Relaxed structures: PtSn2V2Se10

Sheets with different numbers of layers were taken from layered PtSn2V2Se10, stacked as in the bulk. Each sheet stands free in vacuum, and its atoms and in-plane lattice relaxed.

PtSn2V2Se10 (Cm), spin-polarized, relaxed in rVV10 (doubtful):
{"group": "Cm", "cell": {"a": 13.303, "b": 3.74, "c": 14.54, "beta": 98.09}, "sites": [["Pt", "2a", 0.1021, 0.5, 0.7981], ["Se", "2a", 0.0335, 0, 0.1928], ["Se", "2a", 0.0697, 0.5, 0.6199], ["Se", "2a", 0.1442, 0, 0.4295], ["Se", "2a", 0.1487, 0.5, 0.9756], ["Se", "2a", 0.2294, 0, 0.777], ["Se", "2a", 0.2667, 0.5, 0.2034], ["Se", "2a", 0.3309, 0.5, 0.5969], ["Se", "2a", 0.357, 0, 0.0225], ["Se", "2a", 0.4457, 0, 0.3754], ["Se", "2a", 0.4727, 0.5, 0.809], ["Sn", "2a", 0.0038, 0, 0.0028], ["Sn", "2a", 0.2967, 0.5, 0.3987], ["V", "2a", 0.2, 0, 0.5967], ["V", "2a", 0.3989, 0, 0.2017]]}

A sheet of PtSn2V2Se10 (Cm), 1 layer, spin-polarized, not the ground state, relaxed in r2SCAN+rVV10:
15
Lattice="3.5712 0 0 -1.7856 16.2615 0 0 0 16.1609" pbc="T T F"
Se 1.786 7.575 6.367
Se 1.786 1.241 6.568
Se 0 4.333 6.608
Se 0 11.005 6.594
Se 1.786 14.022 6.68
V 0 6.555 7.778
Pt 1.786 3.283 8.01
Sn 1.786 9.762 8.134
Sn 1.786 16.229 8.148
V 0 12.994 8.202
Se 1.786 5.432 9.282
Se 0 2.344 9.481
Se 0 8.344 9.56
Se 1.786 11.931 9.681
Se 0 15.042 9.749

A sheet of PtSn2V2Se10 (Cm), 1 layer, spin-polarized, not the ground state, relaxed in rVV10 (doubtful):
15
Lattice="3.6342 0 0 -1.8171 16.6693 0 0 0 16.1609" pbc="T T F"
Se 0 11.411 6.398
Se 1.817 1.367 6.487
Se 1.817 7.547 6.544
Se 1.817 14.385 6.538
Se 0 4.545 6.726
Sn 1.817 10.014 7.954
Sn 1.817 16.662 8.038
Pt 1.817 3.363 8.073
V 0 6.775 8.142
V 0 13.286 8.051
Se 0 2.326 9.534
Se 1.817 5.489 9.47
Se 1.817 12.33 9.551
Se 0 15.333 9.626
Se 0 8.519 9.711

A sheet of PtSn2V2Se10 (Cm), 2 layers, spin-polarized, not the ground state, relaxed in r2SCAN+rVV10:
30
Lattice="3.6272 0 0 -1.8136 16.1294 0 0 0 21.8563" pbc="T T F"
Se 1.814 1.323 6.343
Se 1.814 7.285 6.432
Se 0 10.917 6.358
Se 0 4.335 6.495
Se 1.814 13.843 6.473
Sn 1.814 9.595 7.76
Sn -1.814 16.127 7.8
Pt 1.814 3.288 7.892
V 0 6.327 8.024
V 0 12.896 8.096
Se 0 2.27 9.287
Se 1.814 5.317 9.426
Se 0 8.433 9.383
Se 1.814 11.82 9.44
Se 0 14.973 9.425
Se 0 4.194 12.329
Se 1.814 7.556 12.433
Se 0 10.627 12.425
Se 1.814 14.048 12.414
Se 1.814 1.018 12.477
V 1.814 3.183 13.729
V 1.814 9.622 13.872
Pt 1.814 16.108 13.859
Sn 0 6.386 14.03
Sn 0 12.841 13.979
Se 0 2.091 15.206
Se 0 15.189 15.317
Se 0 8.645 15.432
Se 1.814 5.064 15.471
Se 1.814 11.622 15.509

A sheet of PtSn2V2Se10 (Cm), 2 layers, spin-polarized, not the ground state, relaxed in rVV10 (doubtful):
30
Lattice="3.6738 0 0 -1.8369 16.694 0 0 0 21.8563" pbc="T T F"
Se 0 11.496 6.3
Se 1.837 1.418 6.417
Se 1.837 7.499 6.505
Se 1.837 14.373 6.455
Se 0 4.53 6.738
Sn 1.837 10.013 7.755
Sn 0 0.004 7.853
Pt 1.837 3.36 8.081
V 0 6.767 8.141
V 0 13.323 8.05
Se 0 2.266 9.477
Se 1.837 5.511 9.451
Se 1.837 12.326 9.454
Se 0 15.385 9.479
Se 0 8.605 9.584
Se 0 4.273 12.313
Se 1.837 7.89 12.325
Se 0 11.012 12.292
Se 1.837 14.561 12.296
Se 1.837 1.099 12.382
V 1.837 9.861 13.612
V 1.837 3.282 13.717
Pt 1.837 16.664 13.77
Sn 0 13.305 13.914
Sn 0 6.553 14.133
Se 0 2.113 15.162
Se 0 9.068 15.281
Se 0 15.709 15.268
Se 1.837 11.92 15.378
Se 1.837 5.06 15.533
